Orthorhombic Ta3W5 from first principles

The starting structure is a calculated one from the Alexandria database (agm003264878).

Our DFT code relaxed the cell in r2SCAN, with our DFT code's soft PAW datasets, plane waves to 500 eV, Gaussian smearing of 0.1 eV. A copy was also relaxed with the hybrid HSE06 (our DFT code).

Computing times, on virtual CPUs of a shared AMD EPYC server
Method | k-points | One run
r2SCAN (our DFT code) | 8×8×9 | 88 s on 1 CPU
SCAN+rVV10 (VASP) | 8×8×9 | not given
SCAN (VASP) | 8×8×9 | not given
HISS (our DFT code) | 7×7×7 | 55 s on 8 CPUs
HSE06 (our DFT code) | 7×7×7 | 42 s on 8 CPUs
One run is the wall time to compute the 8-atom cell from scratch, at fixed geometry with those k-points, plus any analysis of its bands, orbitals and charges, which differs between methods.

The resistivity is only the part that phonons cause in a perfect, ordered crystal, by the Boltzmann equation with harmonic phonons and no thermal expansion. In tests, half of 74 compounds measured 1.1 to 2 times r2SCAN's value, or 1.2 to 2.1 times PBEsol's, in part from their defects. A quarter measured more, carbides often several times as much, and a few about a third less than was computed. Spin-orbit coupling is left out, and can matter with Ta or W: in tests with Ta, W, Re, Ir and Pt, leaving it out put the resistivity 4 to 36% low. The mean over directions is the inverse of the mean conductivity, and is near a polycrystal's value. HSE06 tends to make a metal's bands too wide and its moments too large, so a GGA is often nearer to measurement.

Formation energy (eV/atom): r2SCAN gives −0.100, HSE06 gives −0.094
Volume per atom (Å³): r2SCAN gives 16.53, HSE06 gives 16.47
Resistivity from phonons at 300 K (mean over directions), in μΩ cm: r2SCAN gives 4.26

It has no band gap in r2SCAN, and the states at the Fermi level are mainly W d and Ta d. It has none in HISS or HSE06 either.

At 0 K, r2SCAN finds no imaginary vibration in a supercell of 96 atoms.

data_Ta3W5
_symmetry_space_group_name_H-M 'Cmmm'
_symmetry_Int_Tables_number 65
_cell_length_a 6.423
_cell_length_b 9.067
_cell_length_c 4.541
_cell_angle_alpha 90
_cell_angle_beta 90
_cell_angle_gamma 90
loop_
_atom_site_label
_atom_site_fract_x
_atom_site_fract_y
_atom_site_fract_z
Ta1 0 0 0
Ta2 0 0.2496 0.5
W1 0 0.5 0
W2 0.25 0.25 0
W3 0.2532 0 0.5